As3AlN4 (R3m)

As3AlN4 was derived from In3AlN4 (R3m; itself made from InN by substitution) by replacing In by As.

We optimised the atoms and lattice with plane-wave r2SCAN, keeping the symmetry. For comparison we relaxed it with the hybrid HSE06, PBEsol and the machine-learned potential MACE-MPA-0.

Computing times, on virtual CPUs of a shared AMD EPYC server
Method | k-points | One run
r2SCAN | 14×14×14 | 2.7 min on 2 CPUs
PBEsol | 14×14×14 | 3.3 min on 1 CPU
r2SCAN+D3(BJ) | 14×14×14 | 3.4 min on 1 CPU
HSE06 | 5×5×5 | 84 s on 2 CPUs
HISS | 5×5×5 | 92 s on 2 CPUs
MACE-MPA-0 | n/a | under 1 s on 1 CPU
One run is the wall time to compute the 8-atom cell from scratch, at fixed geometry with those k-points, plus any analysis of its bands, orbitals and charges, which differs between methods. Semilocal runs correct the energies, forces and stresses of HSE06 and HISS for a coarse k-mesh, and a single run's time leaves them out.

The cell's proportions changed by 59% as it relaxed. A machine-learned potential finds that this structure, once disturbed, distorts and gains at least 12 meV per atom. The HSE06 k-mesh is coarse, which can put its gap about 0.05 eV off.

Trigonal, R3m (No. 160, hexagonal axes), with a = 3.016 Å, c = 49.260 Å
N 3a (0, 0, 0.9299), 3a (0, 0, 0.1671), 3a (0, 0, 0.4512), 3a (0, 0, 0.6907)
Al 3a (0, 0, 0.4962)
As 3a (0, 0, 0.0053), 3a (0, 0, 0.2445), 3a (0, 0, 0.7651)

Method | Band gap (eV) | Formation energy (eV/atom) | Volume per atom (Å³) | Highest phonon at Γ (cm⁻¹)
r2SCAN | 0.34 | 0.191 | 16.16 | 972
HSE06 | 0.78 | 0.283 | 17.09 | n/a
PBEsol | 0.24 | 0.190 | 15.61 | 943
MACE-MPA-0 | n/a | 0.122 | 17.15 | 723

In r2SCAN the gap is indirect; the valence edge is mainly N p. The hybrid HISS in a DFT program disagrees on the band gap, giving 1.34 eV.

At 0 K, r2SCAN finds a vibration that is very soft or unstable. In r2SCAN it is unstable against its elements.